Relaxed structures: HfSeTe

Sheets with different numbers of (0001) layers were taken from layered HfSeTe, stacked as in the bulk. Indices refer to the conventional cell of the ordered crystal (P-3m1). Each sheet stands free in vacuum, and its atoms and in-plane lattice relaxed.

HfSeTe (P-3m1), relaxed in PBE+D3(BJ) (GPAW):
{"group": "P-3m1", "cell": {"a": 3.797, "c": 12.71}, "sites": [["Hf", "2c", 0, 0, 0.2672], ["Se", "2d", "1/3", "2/3", 0.386], ["Te", "2d", "1/3", "2/3", 0.8797]]}

HfSeTe (P-3m1), relaxed in LDA (SIESTA):
{"group": "P-3m1", "cell": {"a": 3.768, "c": 12.559}, "sites": [["Hf", "2c", 0, 0, 0.2683], ["Se", "2d", "1/3", "2/3", 0.3866], ["Te", "2d", "1/3", "2/3", 0.8787]]}

A sheet of HfSeTe (P-3m1), 1 layer, relaxed in PBE+D3(BJ) (GPAW):
3
Lattice="3.8172 0 0 -1.9086 3.3058 0 0 0 16.3726" pbc="T T F"
Te 0 2.204 6.501
Hf 0 0 8.371
Se 1.909 1.102 9.869

A sheet of HfSeTe (P-3m1), 1 layer, relaxed in LDA (SIESTA):
3
Lattice="3.7787 0 0 -1.8893 3.2724 0 0 0 16.3726" pbc="T T F"
Te 0 2.182 6.526
Hf 0 0 8.374
Se 1.889 1.091 9.842

A sheet of HfSeTe (P-3m1), 2 layers, relaxed in PBE+D3(BJ) (GPAW):
6
Lattice="3.8028 0 0 -1.9014 3.2933 0 0 0 22.6573" pbc="T T F"
Te 0 2.196 6.483
Hf 0 0 8.359
Se 1.901 1.098 9.862
Se 0 2.196 12.796
Hf 0 0 14.298
Te 1.901 1.098 16.174

A sheet of HfSeTe (P-3m1), 2 layers, relaxed in LDA (SIESTA):
6
Lattice="3.7672 0 0 -1.8836 3.2625 0 0 0 22.6573" pbc="T T F"
Te 0 2.175 6.572
Hf 0 0 8.425
Se 1.884 1.087 9.905
Se 0 2.175 12.752
Hf 0 0 14.232
Te 1.884 1.087 16.085

A sheet of HfSeTe (P-3m1), 4 layers, relaxed in PBE+D3(BJ) (GPAW):
12
Lattice="3.7988 0 0 -1.8994 3.2899 0 0 0 35.3953" pbc="T T F"
Te 0 2.193 6.477
Hf 0 0 8.356
Se 1.899 1.097 9.86
Se 0 2.193 12.784
Hf 0 0 14.295
Te 1.899 1.097 16.162
Te 0 2.193 19.233
Hf 0 0 21.1
Se 1.899 1.097 22.611
Se 0 2.193 25.535
Hf 0 0 27.039
Te 1.899 1.097 28.918

A sheet of HfSeTe (P-3m1), 4 layers, relaxed in LDA (SIESTA):
12
Lattice="3.7676 0 0 -1.8838 3.2628 0 0 0 35.3953" pbc="T T F"
Te 0 2.175 6.66
Hf 0 0 8.514
Se 1.884 1.088 9.993
Se 0 2.175 12.841
Hf 0 0 14.328
Te 1.884 1.088 16.173
Te 0 2.175 19.222
Hf 0 0 21.067
Se 1.884 1.088 22.555
Se 0 2.175 25.403
Hf 0 0 26.881
Te 1.884 1.088 28.735
